Relaxed structures: InAlP2

One point defect at a time was put into InAlP2: P vacancy (next to 3 Al and 1 In); P vacancy (next to 1 Al and 3 In); Li interstitial. The perfect cell has 28 atoms. Its lattice was held, and the atoms relaxed.

A neutral Li interstitial in InAlP2 (R3m), 28-atom cell, relaxed in PBEsol (GPAW):
{"group": "R3", "cell": {"a": 10.607, "c": 19.651}, "sites": [["Al", "3a", 0, 0, 0.929], ["Al", "9b", 0.047, 0.2379, 0.5954], ["Al", "9b", 0.14, 0.7148, 0.9297], ["In", "3a", 0, 0, 0.4301], ["In", "9b", 0.0488, 0.244, 0.0921], ["In", "9b", 0.1456, 0.715, 0.4261], ["Li", "3a", 0, 0, 0.1764], ["P", "3a", 0, 0, 0.3], ["P", "3a", 0, 0, 0.8096], ["P", "9b", 0.0469, 0.2376, 0.9636], ["P", "9b", 0.0505, 0.2394, 0.4761], ["P", "9b", 0.1417, 0.7144, 0.8088], ["P", "9b", 0.1431, 0.7135, 0.2973]]}
